Relaxed structures: V2Al3

The outermost plane of Al on both faces of a (100) film of V2Al3 was replaced by Ga, In or Sn. The film has 15 atoms in its cell. They relaxed, at the in-plane lattice that an earlier step gave it.

A (100) film of V2Al3, about 9 Å thick ({310} on the underlying cubic axes), relaxed in PBEsol:
15
Lattice="6.0167 0 0 0 3.9035 0 0 0 21.4186" pbc="T T F"
V 2.522 0 6.878
Al 4.145 1.952 7.112
Al 5.962 0 7.475
Al 1.788 1.952 8.285
V 3.644 0 8.971
Al 5.39 1.952 9.559
V 1.152 0 9.948
Al 3.008 1.952 10.709
V 4.865 0 11.47
Al 0.627 1.952 11.86
V 2.372 0 12.448
Al 4.228 1.952 13.133
Al 0.054 0 13.944
Al 1.872 1.952 14.307
V 3.494 0 14.541

A (100) film of V2Al3, about 9 Å thick ({310} on the underlying cubic axes), with Ga for the outermost Al, relaxed in PBEsol:
15
Lattice="6.0167 0 0 0 3.9035 0 0 0 20.6628" pbc="T T F"
V 2.575 0 6.53
Ga 4.147 1.952 6.749
Al 5.945 0 7.055
Al 1.781 1.952 7.909
V 3.639 0 8.617
Al 5.39 1.952 9.181
V 1.15 0 9.561
Al 3.008 1.952 10.331
V 4.866 0 11.102
Al 0.627 1.952 11.482
V 2.378 0 12.046
Al 4.236 1.952 12.754
Al 0.072 0 13.608
Ga 1.869 1.952 13.913
V 3.442 0 14.133

A (100) film of V2Al3, about 9 Å thick ({310} on the underlying cubic axes), with In for the outermost Al, relaxed in PBEsol:
15
Lattice="6.0167 0 0 0 3.9035 0 0 0 20.6628" pbc="T T F"
In 4.254 1.952 6.321
V 2.445 0 6.518
Al 5.975 0 7.173
Al 1.822 1.952 7.949
V 3.632 0 8.594
Al 5.385 1.952 9.175
V 1.153 0 9.584
Al 3.008 1.952 10.331
V 4.863 0 11.079
Al 0.632 1.952 11.488
V 2.385 0 12.068
Al 4.194 1.952 12.713
Al 0.041 0 13.49
V 3.572 0 14.144
In 1.763 1.952 14.342

A (100) film of V2Al3, about 9 Å thick ({310} on the underlying cubic axes), with Sn for the outermost Al, spin-polarized, relaxed in PBEsol:
15
Lattice="6.0167 0 0 0 3.9035 0 0 0 20.6628" pbc="T T F"
Sn 4.247 1.952 6.318
V 2.445 0 6.512
Al 5.99 0 7.156
Al 1.818 1.952 7.953
V 3.64 0 8.582
Al 5.383 1.952 9.186
V 1.147 0 9.577
Al 3.008 1.952 10.331
V 4.87 0 11.085
Al 0.634 1.952 11.476
V 2.377 0 12.08
Al 4.198 1.952 12.71
Al 0.027 0 13.507
V 3.571 0 14.151
Sn 1.77 1.952 14.345
